Computed properties of Lu2PdZnO6 (R-3)

Lu2PdZnO6 was modelled from La2PdZnO6 (R-3) by replacing La by Y, then replacing Y by Lu.

We optimised the atoms and lattice with plane-wave HSE06, keeping the symmetry. For comparison we relaxed it with r2SCAN, the machine-learned potential MACE-MPA-0 and r2SCAN+rVV10.

Computing times, on virtual CPUs of a shared AMD EPYC server
Method | k-points | One run
HSE06 | 6×6×6 | 69 s on 4 CPUs
r2SCAN | 6×6×6 | 56 s on 1 CPU
r2SCAN+rVV10 | 6×6×6 | 51 s on 2 CPUs
MACE-MPA-0 | n/a | under 1 s on 1 CPU
One run is the wall time to compute the 10-atom cell from scratch, at fixed geometry with those k-points, plus any analysis of its bands, orbitals and charges, which differs between methods.

data_Lu2PdZnO6
_symmetry_space_group_name_H-M 'R-3'
_symmetry_Int_Tables_number 148
_cell_length_a 5.505
_cell_length_b 5.505
_cell_length_c 13.416
_cell_angle_alpha 90
_cell_angle_beta 90
_cell_angle_gamma 120
loop_
_atom_site_label
_atom_site_fract_x
_atom_site_fract_y
_atom_site_fract_z
O1 0.0283 0.4046 0.2563
Zn1 0 0 0
Pd1 0 0 0.5
Lu1 0 0 0.2783

Lu has 6 O at 2.17 to 2.37 Å; Zn has 6 O at 2.10 Å; Pd has 6 O at 1.98 Å.

At 0 K, HSE06 finds no imaginary vibration at the zone centre.

Property | Method and value
Band gap (eV) | HSE06 gives 3.35, r2SCAN gives 1.95, r2SCAN+rVV10 gives 2.00
Formation energy (eV/atom) | HSE06 gives −2.164, r2SCAN gives −2.331, MACE-MPA-0 gives −2.306, r2SCAN+rVV10 gives −2.397
Volume per atom (Å³) | HSE06 gives 11.74, r2SCAN gives 11.68, MACE-MPA-0 gives 12.25, r2SCAN+rVV10 gives 11.48
Bulk modulus (GPa) | MACE-MPA-0 gives 131
Harmonic-mean electron mass (m_e) | r2SCAN gives 2.241, r2SCAN+rVV10 gives 2.335
Harmonic-mean hole mass (m_e) | r2SCAN gives 1.65, r2SCAN+rVV10 gives 1.60
Shear modulus (GPa) | MACE-MPA-0 gives 48

In HSE06 the gap is direct.